Relaxed structures: AuAg2In

In AuAg2In, every In atom was replaced by Cd, Sn or Sb. Each began in the structure of AuAg2In, and the atoms and the lattice relaxed within its symmetry.

AuAg2In (P3m1), relaxed in PBE (VASP):
{"group": "P3m1", "cell": {"a": 3.065, "c": 9.528}, "sites": [["Ag", "1a", 0, 0, 0.875], ["Ag", "1c", "2/3", "1/3", 0.1177], ["Au", "1c", "2/3", "1/3", 0.6307], ["In", "1a", 0, 0, 0.3766]]}

AuAg2In (P3m1), relaxed in RPBE (GPAW):
{"group": "P3m1", "cell": {"a": 3.112, "c": 9.629}, "sites": [["Ag", "1a", 0, 0, 0.8747], ["Ag", "1c", "2/3", "1/3", 0.1182], ["Au", "1c", "2/3", "1/3", 0.6297], ["In", "1a", 0, 0, 0.3773]]}

AuAg2Sb (P3m1), unstable to distortion according to a learned potential, relaxed in RPBE (GPAW):
{"group": "P3m1", "cell": {"a": 3.175, "c": 9.693}, "sites": [["Ag", "1a", 0, 0, 0.874], ["Ag", "1c", "2/3", "1/3", 0.1092], ["Au", "1c", "2/3", "1/3", 0.6385], ["Sb", "1a", 0, 0, 0.3783]]}

AuAg2Sb (P3m1), unstable to distortion according to a learned potential, relaxed in r2SCAN (VASP):
{"group": "P3m1", "cell": {"a": 3.1, "c": 9.554}, "sites": [["Ag", "1a", 0, 0, 0.8749], ["Ag", "1c", "2/3", "1/3", 0.1067], ["Au", "1c", "2/3", "1/3", 0.6418], ["Sb", "1a", 0, 0, 0.3767]]}

AuAg2Cd (P3m1), held on the lattice of AuAg2In, relaxed in PBE (VASP):
{"group": "P3m1", "cell": {"a": 3.066, "c": 9.527}, "sites": [["Ag", "1a", 0, 0, 0.875], ["Ag", "1c", "2/3", "1/3", 0.1198], ["Au", "1c", "2/3", "1/3", 0.6295], ["Cd", "1a", 0, 0, 0.3757]]}
